Relaxed structures: K2MgCoH6

One point defect at a time was put into K2MgCoH6: H vacancy; H interstitial. The perfect cell has 30 atoms. Its lattice was held, and the atoms relaxed.

A neutral H vacancy in K2MgCoH6 (P-3), 30-atom cell, relaxed in r2SCAN:
29
Lattice="-2.8825 -4.9927 4.8192 5.7651 0 4.8192 -2.8825 4.9927 4.8192" pbc="T T T"
Co -0.101 -0.063 2.375
H -0.008 -1.313 3.328
H -1.148 0.633 3.329
Mg 5.726 -0.017 4.829
Mg 0.144 0.088 4.767
H 4.53 -0.727 6.227
H 1.14 -0.653 6.338
H -1.102 -0.62 6.26
H 0.026 1.328 6.333
K 2.901 1.647 6.345
K -2.859 1.675 6.308
H -2.873 -3.7 6.36
K -0.049 -3.327 6.39
H -1.751 4.36 6.365
Co 0.002 0.009 7.225
H 1.758 -4.322 8.139
K 2.908 -1.662 8.147
K -2.891 -1.635 8.102
H -0.014 -1.307 8.144
H -1.144 0.651 8.144
H 2.894 3.679 8.141
H -4.62 0.654 8.162
H 1.124 0.655 8.159
K 0.024 3.32 8.159
Mg -0.022 -0.02 9.637
H -1.128 -0.656 11.146
H 1.144 -0.645 11.113
H -0.006 1.305 11.125
Co 0.01 0.004 12.049

A neutral H vacancy in K2MgCoH6 (P-3), 30-atom cell, relaxed in PBEsol:
29
Lattice="-2.8651 -4.9625 4.8208 5.7302 0 4.8208 -2.8651 4.9625 4.8208" pbc="T T T"
Co -0.102 -0.063 2.37
H 0.003 -1.317 3.309
H -1.146 0.642 3.311
Mg 5.686 -0.02 4.828
Mg 0.147 0.09 4.768
H 4.49 -0.731 6.258
H -1.105 -0.62 6.281
K 2.887 1.634 6.339
K -2.843 1.668 6.303
H -2.841 -3.664 6.391
K -0.054 -3.309 6.39
H 1.14 -0.661 6.363
H 0.026 1.331 6.358
H -1.72 4.34 6.396
Co 0.001 0.008 7.226
H 1.738 -4.29 8.11
K -2.875 -1.626 8.114
H -0.017 -1.311 8.121
H -4.585 0.655 8.135
H -1.149 0.651 8.119
H 1.127 0.655 8.133
H 2.874 3.646 8.112
K 2.896 -1.65 8.156
K 0.021 3.298 8.17
Mg -0.026 -0.022 9.638
H 1.146 -0.644 11.14
H -1.133 -0.66 11.175
H -0.009 1.309 11.151
Co 0.009 0.003 12.05

A neutral H interstitial in K2MgCoH6 (P-3), 30-atom cell, relaxed in r2SCAN:
{"group": "P-1", "cell": {"a": 7.514, "b": 7.514, "c": 7.514, "alpha": 83.28, "beta": 83.28, "gamma": 83.28}, "sites": [["Co", "1h", 0.5, 0.5, 0.5], ["Co", "2i", 0.1661, 0.1584, 0.1758], ["H", "1g", 0, 0.5, 0.5], ["H", "2i", 0.0305, 0.7776, 0.884], ["H", "2i", 0.0944, 0.186, 0.3732], ["H", "2i", 0.1158, 0.9575, 0.2275], ["H", "2i", 0.2155, 0.3637, 0.1283], ["H", "2i", 0.2351, 0.1123, 0.9749], ["H", "2i", 0.327, 0.6043, 0.4314], ["H", "2i", 0.3579, 0.1013, 0.236], ["H", "2i", 0.4034, 0.3236, 0.5764], ["H", "2i", 0.4567, 0.5753, 0.6869], ["K", "2i", 0.1329, 0.453, 0.8047], ["K", "2i", 0.2476, 0.8996, 0.5631], ["K", "2i", 0.4407, 0.7675, 0.0903], ["Mg", "1a", 0, 0, 0], ["Mg", "2i", 0.2436, 0.3798, 0.3807]]}

A neutral H interstitial in K2MgCoH6 (P-3), 30-atom cell, relaxed in PBEsol:
{"group": "P-1", "cell": {"a": 7.488, "b": 7.488, "c": 7.488, "alpha": 83.01, "beta": 83.01, "gamma": 83.01}, "sites": [["Co", "1h", 0.5, 0.5, 0.5], ["Co", "2i", 0.1593, 0.175, 0.1662], ["H", "1e", 0.5, 0.5, 0], ["H", "2i", 0.0408, 0.7684, 0.8818], ["H", "2i", 0.1022, 0.2369, 0.3578], ["H", "2i", 0.112, 0.9758, 0.2392], ["H", "2i", 0.1858, 0.3722, 0.0899], ["H", "2i", 0.2261, 0.1159, 0.9707], ["H", "2i", 0.3223, 0.5789, 0.4082], ["H", "2i", 0.3622, 0.1235, 0.2165], ["H", "2i", 0.394, 0.5642, 0.6749], ["H", "2i", 0.4263, 0.3123, 0.5432], ["K", "2i", 0.0994, 0.4358, 0.7519], ["K", "2i", 0.2323, 0.9089, 0.5602], ["K", "2i", 0.4529, 0.802, 0.132], ["Mg", "1a", 0, 0, 0], ["Mg", "2i", 0.378, 0.3795, 0.246]]}
